Crystal record: CFN (I4mm)

CFN was modelled from CHN (I4mm) by replacing H by F.

Structure relaxed by HSE06+D3 in the program VASP. Also run on that structure: PBEsol+D3+SOC (GPAW). Relaxed separately: r2SCAN+D3(BJ) (our DFT code).

Computing times, on virtual CPUs of a shared AMD EPYC server
Method | k-points | One run
HSE06+D3 (VASP) | 4×4×4 | not given
r2SCAN+D3(BJ) (our DFT code) | 10×10×10 | 24 s on 1 CPU
PBEsol+D3+SOC (GPAW) | 10×10×10 | not given
r2SCAN+rVV10 (VASP) | 10×10×10 | not given
revM06 (VASP) | 6×6×6 | not given
RPA@r2SCAN (VASP) | n/a | not given
HSE06+BSE (VASP) | 11×11×11 | not given
One run is the wall time to compute the 3-atom cell from scratch, at fixed geometry with those k-points, plus any analysis of its bands, orbitals and charges, which differs between methods. Semilocal runs correct the energies, forces and stresses of HSE06+D3 (VASP) for a coarse k-mesh, and a single run's time leaves them out. The time of a method with +BSE in its name includes its semilocal bands and screening, but not the run whose gap it borrows. The RPA's time for a cell covers about twenty starts of its program, on the primitive cell and several k-meshes, which count as one run.

The cell's proportions changed by 25% as it relaxed. The formation energy's elemental references include diamond-cubic C. HSE06+D3 (VASP): In tests on layered crystals, this functional mostly had a layer's own lattice within 1%, but put the layers 2 to 3% too far apart. The HSE06+D3 k-mesh is coarse, which can put its gap about 0.05 eV off.

Property | HSE06+D3 | r2SCAN+D3(BJ) | PBEsol+D3+SOC
Band gap (eV) | 7.60 | 6.43 | 5.90
Formation energy (eV/atom) | n/a | −0.107 | n/a
Volume per atom (Å³) | 17.05 | 15.95 | n/a
Harmonic-mean electron mass (m_e) | n/a | 0.774 | n/a
Highest TO phonon at Γ (cm⁻¹) | 2452 | 2359 | n/a

In HSE06+D3 the gap is indirect; the valence edge is mainly N p, F p and C p. In VASP, rVV10 gives a volume per atom of 15.48 Å³ (while in our DFT code it gives 15.83 Å³). Local-orbital LDA in the program CP2K disagrees on the volume per atom, giving 14.30 Å³. Excitons were added by the Bethe-Salpeter equation (HSE06+BSE, in VASP), on PBEsol bands moved rigidly to the gap of HSE06+D3. In tests, such excitons' binding energies lay up to 35% above those of published calculations. The ions are held still. In a polar crystal their screening weakens the real binding, at times severalfold if it is well under 1 eV. The equation's k-mesh and limited bands can put its refractive index 5% off, or 10% near the absorption edge. HSE06's gap is often 1 to 3 eV too narrow in a wide-gap crystal, and about 1 eV in a thin film, which puts the excitons too low by as much, and an index up to 15% too high. In HSE06+BSE, the lowest direct exciton's binding energy is 4.18 eV, the lowest bright exciton's energy is 4.43 eV and the mean refractive index at 589 nm is 1.51. The binding energy counts from the smallest direct gap, and that exciton is dark or weak. The cohesive energies that follow leave out zero-point motion and spin-orbit coupling. Auxiliary-field quantum Monte Carlo (AFQMC, in our DFT code with VASP) gives a cohesive energy of 4.48 ± 0.05 eV/atom at the HSE06+D3 geometry, while PBEsol gives 5.05, r2SCAN gives 4.47, Hartree-Fock gives 2.48 and the RPA on Hartree-Fock's orbitals gives 4.01.

At 0 K, HSE06+D3 finds no imaginary vibration at the zone centre, though rVV10 in our DFT code finds almost no stiffness against one strain. The RPA's numerical error is about 5 meV per atom in a crystal with a clear gap and 15 in one without, or at times three times that, so it doesn't resolve smaller differences. In RPA@r2SCAN (VASP), at the HSE06+D3 geometry, this crystal's formation energy from the elements is −0.025 eV/atom.

The crystal is tetragonal (I4mm). Its primitive cell in POSCAR format:
CFN
1.0
-2.1704 -2.7153 -2.1704
2.1704 -2.7153 2.1704
-2.1704 2.7153 2.1704
F C N
1 1 1
Direct
0.7842 0.7842 0
0.0156 0.0156 0
0.228 0.228 0